Relaxed structures: BaVSnF6

One point defect at a time was put into BaVSnF6: F vacancy (site 6 of 6); Ba interstitial. The perfect cell has 27 atoms. Its lattice was held, and the atoms relaxed.

A neutral F vacancy (site 6 of 6) in BaVSnF6 (P1), 27-atom cell, spin-polarized, relaxed in PBEsol:
26
Lattice="-4.3095 5.8431 0.0689 5.2097 2.71 -4.517 -5.3423 -2.6525 -4.9795" pbc="T T T"
Sn -1.695 3.228 -8.361
F -0.475 1.656 -7.198
F -4.552 4.813 -7.199
V -1.663 0.152 -6.604
V -1.05 5.789 -6.391
F -6.828 4.23 -6.082
F -3.105 1.154 -5.743
F 1.949 1.2 -5.72
F -1.93 4.35 -5.275
Ba -4.382 3.236 -5.133
F -0.765 0.331 -4.801
Ba 0.418 2.981 -4.721
F -0.08 6.026 -4.617
F -7.019 2.983 -3.742
F -2.054 2.417 -3.495
Sn -2.561 0.256 -3.411
F 2.852 2.492 -3.417
Sn -1.875 5.928 -3.207
F -4.958 1.729 -2.604
F -5.238 4.662 -2.594
F -0.29 4.478 -2.374
F 0.206 1.702 -2.233
V -1.246 2.882 -1.57
F -2.711 4.214 -1.431
F -2.242 1.135 -1.284
Ba -4.113 5.84 -0.073

A neutral Ba interstitial in BaVSnF6 (P1), 27-atom cell, spin-polarized, relaxed in PBEsol:
28
Lattice="-4.3095 5.8431 0.0689 5.2097 2.71 -4.517 -5.3423 -2.6525 -4.9795" pbc="T T T"
Ba -3.349 2.567 -8.531
F -1.003 1.362 -7.756
F -4.83 4.625 -7.443
V -1.994 0.018 -6.75
V -0.631 5.599 -6.636
F -7.069 4.127 -6.173
F -3.007 1.688 -6.139
F 0.778 4.526 -5.668
F -2.087 4.56 -5.68
F -5.068 0.09 -5.523
F 1.349 1.136 -5.536
Ba -4.421 3.701 -5.068
Ba -0.668 2.498 -5.043
F -1.351 0.028 -4.859
F -0.396 6.502 -4.758
Sn -2.181 6.127 -3.576
Sn -4.92 0.917 -3.499
F 2.307 2.484 -3.467
F -7.242 3.433 -3.504
F -2.454 2.685 -3.3
F -0.312 4.326 -2.915
F -0.078 1.427 -2.734
Sn -2.577 -0.333 -2.624
F -4.395 4.202 -2.571
V -1.161 2.856 -1.866
F -1.913 1.332 -0.859
F -2.108 4.113 -0.718
Ba -3.968 5.927 -0.262
